Relaxed structures: AgI

In AgI, one Ag atom in 16 was replaced by Na, Mn or Co. All runs used one cell of 32 atoms, in which the atoms and the lattice relaxed.

Na substituting for Ag in AgI (F-43m), 1 in 16, relaxed in r2SCAN:
{"group": "I-43m", "cell": {"a": 13.211}, "sites": [["Ag", "6b", 0, 0, 0.5], ["Ag", "24g", 0.0009, 0.2524, 0.7476], ["I", "8c", 0.1323, 0.1323, 0.1323], ["I", "24g", 0.1239, 0.1239, 0.6256], ["Na", "2a", 0, 0, 0]]}

Na substituting for Ag in AgI (F-43m), 1 in 16, relaxed in PBE:
{"group": "I-43m", "cell": {"a": 13.316}, "sites": [["Ag", "6b", 0, 0, 0.5], ["Ag", "24g", 0.001, 0.2521, 0.7479], ["I", "8c", 0.1327, 0.1327, 0.1327], ["I", "24g", 0.124, 0.124, 0.6254], ["Na", "2a", 0, 0, 0]]}

Mn substituting for Ag in AgI (F-43m), 1 in 16, spin-polarized, relaxed in r2SCAN:
{"group": "I-43m", "cell": {"a": 13.144}, "sites": [["Ag", "6b", 0, 0, 0.5], ["Ag", "24g", 0, 0.2496, 0.7504], ["I", "8c", 0.1201, 0.1201, 0.1201], ["I", "24g", 0.1249, 0.3745, 0.3745], ["Mn", "2a", 0, 0, 0]]}

Mn substituting for Ag in AgI (F-43m), 1 in 16, spin-polarized, relaxed in PBE:
{"group": "I-43m", "cell": {"a": 13.238}, "sites": [["Ag", "6b", 0, 0, 0.5], ["Ag", "24g", 0.0004, 0.2493, 0.7507], ["I", "8c", 0.1195, 0.1195, 0.1195], ["I", "24g", 0.1246, 0.3743, 0.3743], ["Mn", "2a", 0, 0, 0]]}

Co substituting for Ag in AgI (F-43m), 1 in 16, spin-polarized, relaxed in r2SCAN:
{"group": "I-43m", "cell": {"a": 13.097}, "sites": [["Ag", "6b", 0, 0, 0.5], ["Ag", "24g", 0.0009, 0.2475, 0.2475], ["Co", "2a", 0, 0, 0], ["I", "8c", 0.1158, 0.1158, 0.1158], ["I", "24g", 0.1245, 0.3738, 0.3738]]}

Co substituting for Ag in AgI (F-43m), 1 in 16, spin-polarized, relaxed in PBE:
{"group": "I-43m", "cell": {"a": 13.192}, "sites": [["Ag", "6b", 0, 0, 0.5], ["Ag", "24g", 0.0005, 0.2473, 0.2473], ["Co", "2a", 0, 0, 0], ["I", "8c", 0.1153, 0.1153, 0.1153], ["I", "24g", 0.1244, 0.3737, 0.3737]]}
